Relaxed structures: YScCu2O4

In YScCu2O4, one O atom in 16 (site 2 of 2) was replaced by H, S or Cl. All runs used one cell of 32 atoms, in which the atoms and the lattice relaxed.

H substituting for O (site 2 of 2) in YScCu2O4 (P-3m1), 1 in 16, relaxed in r2SCAN:
{"group": "P3m1", "cell": {"a": 6.827, "c": 11.122}, "sites": [["Cu", "1a", 0, 0, 0.2726], ["Cu", "1c", "2/3", "1/3", 0.7486], ["Cu", "3d", 0.0157, 0.5078, 0.2574], ["Cu", "3d", 0.1536, 0.3072, 0.7385], ["H", "1a", 0, 0, 0.4079], ["O", "1a", 0, 0, 0.1073], ["O", "1c", "2/3", "1/3", 0.5853], ["O", "1c", "2/3", "1/3", 0.9112], ["O", "3d", 0.0159, 0.508, 0.0944], ["O", "3d", 0.1567, 0.3134, 0.5751], ["O", "3d", 0.159, 0.318, 0.9018], ["O", "3d", 0.5005, 0.001, 0.4196], ["Sc", "1b", "1/3", "2/3", 0.4998], ["Sc", "3d", 0.3462, 0.1731, 0.501], ["Y", "1b", "1/3", "2/3", 0.9787], ["Y", "3d", 0.3318, 0.1659, 0.0084]]}

H substituting for O (site 2 of 2) in YScCu2O4 (P-3m1), 1 in 16, relaxed in PBEsol:
{"group": "P3m1", "cell": {"a": 6.79, "c": 11.037}, "sites": [["Cu", "1a", 0, 0, 0.2744], ["Cu", "1c", "2/3", "1/3", 0.7492], ["Cu", "3d", 0.0245, 0.5122, 0.257], ["Cu", "3d", 0.1483, 0.2967, 0.7382], ["H", "1a", 0, 0, 0.4111], ["O", "1a", 0, 0, 0.1089], ["O", "1c", "2/3", "1/3", 0.5852], ["O", "1c", "2/3", "1/3", 0.9125], ["O", "3d", 0.0204, 0.5102, 0.0934], ["O", "3d", 0.1566, 0.3131, 0.5744], ["O", "3d", 0.1571, 0.3142, 0.9018], ["O", "3d", 0.5002, 0.0004, 0.4196], ["Sc", "1b", "1/3", "2/3", 0.4993], ["Sc", "3d", 0.3464, 0.1732, 0.5007], ["Y", "1b", "1/3", "2/3", 0.9734], ["Y", "3d", 0.3318, 0.1659, 0.0103]]}

S substituting for O (site 2 of 2) in YScCu2O4 (P-3m1), 1 in 16, relaxed in r2SCAN:
{"group": "P3m1", "cell": {"a": 6.82, "c": 11.519}, "sites": [["Cu", "1a", 0, 0, 0.2178], ["Cu", "1c", "2/3", "1/3", 0.7452], ["Cu", "3d", 0.1768, 0.3536, 0.7465], ["Cu", "3d", 0.5109, 0.0217, 0.2604], ["O", "1a", 0, 0, 0.0655], ["O", "1c", "2/3", "1/3", 0.5903], ["O", "1c", "2/3", "1/3", 0.8994], ["O", "3d", 0.1678, 0.3356, 0.5886], ["O", "3d", 0.1764, 0.3527, 0.905], ["O", "3d", 0.5032, 0.0064, 0.4216], ["O", "3d", 0.5072, 0.0144, 0.0994], ["S", "1a", 0, 0, 0.3904], ["Sc", "1b", "1/3", "2/3", 0.4959], ["Sc", "3d", 0.3471, 0.1735, 0.513], ["Y", "1b", "1/3", "2/3", 0.0209], ["Y", "3d", 0.3369, 0.1684, 0.9904]]}

S substituting for O (site 2 of 2) in YScCu2O4 (P-3m1), 1 in 16, relaxed in PBEsol:
{"group": "P3m1", "cell": {"a": 6.784, "c": 11.44}, "sites": [["Cu", "1a", 0, 0, 0.2174], ["Cu", "1c", "2/3", "1/3", 0.7447], ["Cu", "3d", 0.1783, 0.3565, 0.7467], ["Cu", "3d", 0.5125, 0.025, 0.2604], ["O", "1a", 0, 0, 0.0646], ["O", "1c", "2/3", "1/3", 0.5897], ["O", "1c", "2/3", "1/3", 0.8991], ["O", "3d", 0.1678, 0.3355, 0.5884], ["O", "3d", 0.1775, 0.3549, 0.9056], ["O", "3d", 0.5031, 0.0061, 0.4215], ["O", "3d", 0.5082, 0.0164, 0.0994], ["S", "1a", 0, 0, 0.3908], ["Sc", "1b", "1/3", "2/3", 0.4943], ["Sc", "3d", 0.3465, 0.1732, 0.5137], ["Y", "1b", "1/3", "2/3", 0.0236], ["Y", "3d", 0.3369, 0.1684, 0.9896]]}

Cl substituting for O (site 2 of 2) in YScCu2O4 (P-3m1), 1 in 16, spin-polarized, relaxed in r2SCAN:
32
Lattice="6.8671 -0.0073 0.1505 -3.4399 5.9434 -0.1505 0.2537 -0.1465 11.2548" pbc="T T T"
Y 1.601 3.017 0.015
Y 3.334 0.048 0.13
Y 5.038 3.022 0.088
Y 6.764 0.057 0.165
O -0.12 2.043 0.96
O -1.862 5.046 1
O 1.601 5.007 1.116
O 3.275 2.042 1.151
Cu -0.864 2.472 2.669
Cu -1.722 4.703 2.825
Cu 1.814 4.883 2.925
Cu 3.642 2.092 2.976
Cl 0.633 1.608 4.049
O 2.001 4.775 4.741
O -1.475 4.875 4.675
O 3.617 1.792 4.825
Sc -1.55 2.868 5.41
Sc 0.235 5.795 5.537
Sc -3.187 5.698 5.666
Sc 2.048 2.863 5.816
O 0.206 3.712 6.456
O 1.886 0.884 6.638
O 5.465 0.918 6.607
O 3.701 3.794 6.637
Cu 0.173 3.754 8.285
Cu 1.872 0.893 8.435
Cu 5.411 0.926 8.436
Cu 3.672 3.811 8.442
O 0.169 3.877 10.103
O 1.915 0.868 10.231
O 3.598 3.854 10.226
O 5.303 0.868 10.253

Cl substituting for O (site 2 of 2) in YScCu2O4 (P-3m1), 1 in 16, spin-polarized, relaxed in PBEsol:
32
Lattice="6.829 -0.0043 0.1509 -3.4182 5.912 -0.1509 0.2546 -0.147 11.1804" pbc="T T T"
Y 1.593 3.004 -0.004
Y 6.724 0.06 0.147
Y 5.009 3.01 0.106
Y 3.313 0.051 0.152
O -0.108 2.026 0.946
O -1.862 5.026 0.996
O 3.246 2.041 1.146
O 1.602 4.978 1.107
Cu -0.832 2.444 2.65
Cu -1.765 4.639 2.807
Cu 1.843 4.838 2.902
Cu 3.629 2.15 2.958
Cl 0.629 1.601 4.031
O -1.464 4.845 4.637
O 1.995 4.751 4.713
O 3.602 1.787 4.788
Sc -1.536 2.851 5.377
Sc 0.237 5.766 5.491
Sc -3.166 5.667 5.633
Sc 2.039 2.85 5.784
O 0.204 3.693 6.413
O 1.882 0.877 6.585
O 5.433 0.918 6.564
O 3.691 3.771 6.589
Cu 0.171 3.719 8.234
Cu 1.848 0.897 8.375
Cu 5.395 0.933 8.385
Cu 3.662 3.788 8.382
O 0.164 3.865 10.042
O 1.915 0.858 10.162
O 5.265 0.867 10.193
O 3.587 3.831 10.157
